Ga2Si2O7 (Fd-3m)

This crystal was derived from In2Si2O7 (Fd-3m) by replacing In by Ga.

Method
We optimised the atoms and lattice with plane-wave HSE06 in our DFT code, keeping the symmetry. For comparison we relaxed it with r2SCAN (our DFT code), the hybrid r2SCAN0+SOC (our DFT code) and the machine-learned potential MACE-MPA-0.

Computing times, on virtual CPUs of a shared AMD EPYC server
Method | k-points | One run
HSE06 (our DFT code) | 4×4×4 | 54 s on 2 CPUs
r2SCAN (our DFT code) | 4×4×4 | 23 s on 1 CPU
r2SCAN+rVV10 (our DFT code) | 4×4×4 | 14 s on 1 CPU
OFR2 (VASP) | 4×4×4 | not given
r2SCAN0+SOC (our DFT code) | 3×3×3 | 3.5 min on 8 CPUs
MACE-MPA-0 | n/a | under 1 s on 1 CPU
One run is the wall time to compute the 22-atom cell from scratch, at fixed geometry with those k-points, plus any analysis of its bands, orbitals and charges, which differs between methods. Semilocal runs correct the energies, forces and stresses of r2SCAN0+SOC (our DFT code) for a coarse k-mesh, and a single run's time leaves them out.

A machine-learned potential finds that this structure, once disturbed, distorts and gains at least 25 meV per atom. The r2SCAN0+SOC k-mesh misses a band edge, which was reached by a step of 0.19 eV along the r2SCAN bands. r2SCAN0 is a global hybrid on r2SCAN. r2SCAN0 typically makes a semiconductor's gap 0.7 eV too wide.

Structure
{"space_group": "Fd-3m (No. 227, origin choice 1)", "abc_angstrom": [9.09, 9.09, 9.09], "angles": [90, 90, 90], "sites": [["O", "8a", 0, 0, 0], ["O", "48f", 0, 0, 0.2982], ["Si", "16d", 0.125, 0.125, 0.625], ["Ga", "16c", 0.125, 0.125, 0.125]]}

Ga has 8 O at 1.97 to 2.25 Å; Si has 6 O at 1.75 Å.

Stability
At 0 K, HSE06 finds it unstable, with imaginary vibration at the zone centre (down to 125i cm⁻¹).

Properties
Property | Method and value
Band gap (eV) | HSE06 gives 3.47, r2SCAN gives 2.33, r2SCAN0+SOC gives 4.83
Formation energy (eV/atom) | HSE06 gives −2.225, r2SCAN gives −2.355, MACE-MPA-0 gives −2.296
Volume per atom (Å³) | HSE06 gives 8.54, r2SCAN gives 8.59, r2SCAN0+SOC gives 8.38, MACE-MPA-0 gives 8.89
Bulk modulus (GPa) | MACE-MPA-0 gives 238
Harmonic-mean electron mass (m_e) | r2SCAN gives 0.307
Shear modulus (GPa) | MACE-MPA-0 gives 70

In HSE06 the gap is indirect.